Relaxed structures: Sn2Ge3Si7

In Sn2Ge3Si7, one Si atom in 21 (site 5 of 7) was replaced by P or Ga. All runs used one cell of 36 atoms, in which the atoms and the lattice relaxed.

Sn2Ge3Si7 (P3m1), relaxed in PBEsol (VASP):
{"group": "P3m1", "cell": {"a": 3.998, "c": 19.751}, "sites": [["Ge", "1a", 0, 0, 0.1348], ["Ge", "1b", "1/3", "2/3", 0.5732], ["Ge", "1c", "2/3", "1/3", 0.2941], ["Si", "1a", 0, 0, 0.2551], ["Si", "1a", 0, 0, 0.7583], ["Si", "1b", "1/3", "2/3", 0.4525], ["Si", "1b", "1/3", "2/3", 0.9497], ["Si", "1c", "2/3", "1/3", 0.4162], ["Si", "1c", "2/3", "1/3", 0.7943], ["Si", "1c", "2/3", "1/3", 0.9137], ["Sn", "1a", 0, 0, 0.6273], ["Sn", "1b", "1/3", "2/3", 0.0808]]}

P substituting for Si (site 5 of 7) in Sn2Ge3Si7 (P3m1), 1 in 21, relaxed in PBEsol (VASP):
{"group": "P31m", "cell": {"a": 6.931, "c": 19.646}, "sites": [["Ge", "1a", 0, 0, 0.1339], ["Ge", "2b", "1/3", "2/3", 0.1344], ["Ge", "3c", 0, 0.3336, 0.2942], ["Ge", "3c", 0, 0.6651, 0.5746], ["P", "1a", 0, 0, 0.7599], ["Si", "1a", 0, 0, 0.2551], ["Si", "2b", "1/3", "2/3", 0.2552], ["Si", "2b", "1/3", "2/3", 0.7586], ["Si", "3c", 0, 0.3315, 0.9131], ["Si", "3c", 0, 0.3337, 0.417], ["Si", "3c", 0, 0.3342, 0.7937], ["Si", "3c", 0, 0.6656, 0.948], ["Si", "3c", 0, 0.6679, 0.4531], ["Sn", "1a", 0, 0, 0.6276], ["Sn", "2b", "1/3", "2/3", 0.628], ["Sn", "3c", 0, 0.666, 0.08]]}

Ga substituting for Si (site 5 of 7) in Sn2Ge3Si7 (P3m1), 1 in 21, relaxed in PBEsol (VASP):
{"group": "P31m", "cell": {"a": 6.906, "c": 19.891}, "sites": [["Ga", "1a", 0, 0, 0.7622], ["Ge", "1a", 0, 0, 0.1362], ["Ge", "2b", "1/3", "2/3", 0.1351], ["Ge", "3c", 0, 0.3335, 0.2942], ["Ge", "3c", 0, 0.6693, 0.5719], ["Si", "1a", 0, 0, 0.2553], ["Si", "2b", "1/3", "2/3", 0.2547], ["Si", "2b", "1/3", "2/3", 0.7603], ["Si", "3c", 0, 0.333, 0.4154], ["Si", "3c", 0, 0.3362, 0.9128], ["Si", "3c", 0, 0.3386, 0.794], ["Si", "3c", 0, 0.6657, 0.452], ["Si", "3c", 0, 0.6682, 0.9493], ["Sn", "1a", 0, 0, 0.6309], ["Sn", "2b", "1/3", "2/3", 0.6291], ["Sn", "3c", 0, 0.6681, 0.0795]]}
